Relaxed structures: TaC

In TaC, every Ta atom was replaced by Ti, Mo, Sn or W. Each began in the structure of TaC, and the atoms and the lattice relaxed within its symmetry.

MoC (F-43m), relaxed in LDA (VASP):
{"group": "F-43m", "cell": {"a": 4.626}, "sites": [["C", "4a", 0, 0, 0], ["Mo", "4c", 0.25, 0.25, 0.25]]}

TiC (F-43m), held on the lattice of TaC, relaxed in LDA (VASP):
{"group": "F-43m", "cell": {"a": 4.772}, "sites": [["C", "4a", 0, 0, 0], ["Ti", "4c", 0.25, 0.25, 0.25]]}
